Tetragonal Ga2AlP2Sb from first principles

Ga2AlP2Sb was modelled from Ga2AlAs2Sb (I-4m2; itself made from GaAs by substitution) by replacing As by P.

How was it computed?
VASP relaxed the cell in PBE, with PBE PAW potentials (Al, P, Ga_d, Sb), a 520 eV cutoff, Gaussian smearing of 0.1 eV. That geometry also served for G0W0@PBE (VASP) and PBE+D3(BJ)+SOC (GPAW).

Computing times, on virtual CPUs of a shared server
Method | k-points | One run
PBE (VASP) | 6×6×6 | not given
PBE+D3(BJ)+SOC (GPAW) | 6×6×6 | 5.4 min on 2 CPUs
SCAN (GPAW) | 6×6×6 | 11 min on 2 CPUs
HSE06@PBE (GPAW) | 3×3×3 | 70 s on 2 CPUs
G0W0@PBE (VASP) | 3×3×3 | not given
One run is the wall time to compute the 6-atom cell from scratch, at fixed geometry with those k-points, plus any analysis of its bands, orbitals and charges, which differs between methods.

The G0W0@PBE gap is rough, as its k-mesh is coarse. The formation energy's elemental references include orthorhombic P.

What does the calculation predict?
Property | Method and value
Band gap (eV) | PBE gives 0.44, G0W0@PBE gives 1.13, PBE+D3(BJ)+SOC gives 0.31
Formation energy (eV/atom) | PBE gives −0.338
Volume per atom (Å³) | PBE gives 23.60
Harmonic-mean electron mass (m_e) | PBE gives 0.082, PBE+D3(BJ)+SOC gives 0.079
Harmonic-mean hole mass (m_e) | PBE gives 0.15, PBE+D3(BJ)+SOC gives 0.12

In PBE the gap is direct; the valence edge is mainly Sb p and P p; the conduction edge is mainly Ga s and P s.

What is known of its stability?
At 0 K, the machine-learned potential PET-MAD-S 1.6 finds no imaginary vibration in a supercell of 24 atoms.

Where are the atoms?
{"space_group": "I-4m2 (No. 119)", "abc_angstrom": [4.065, 4.065, 17.145], "angles": [90, 90, 90], "sites": [["Al", "2b", 0, 0, 0.5], ["Ga", "4e", 0, 0, 0.154], ["P", "4f", 0, 0.5, 0.0761], ["Sb", "2d", 0.5, 0, 0.25]]}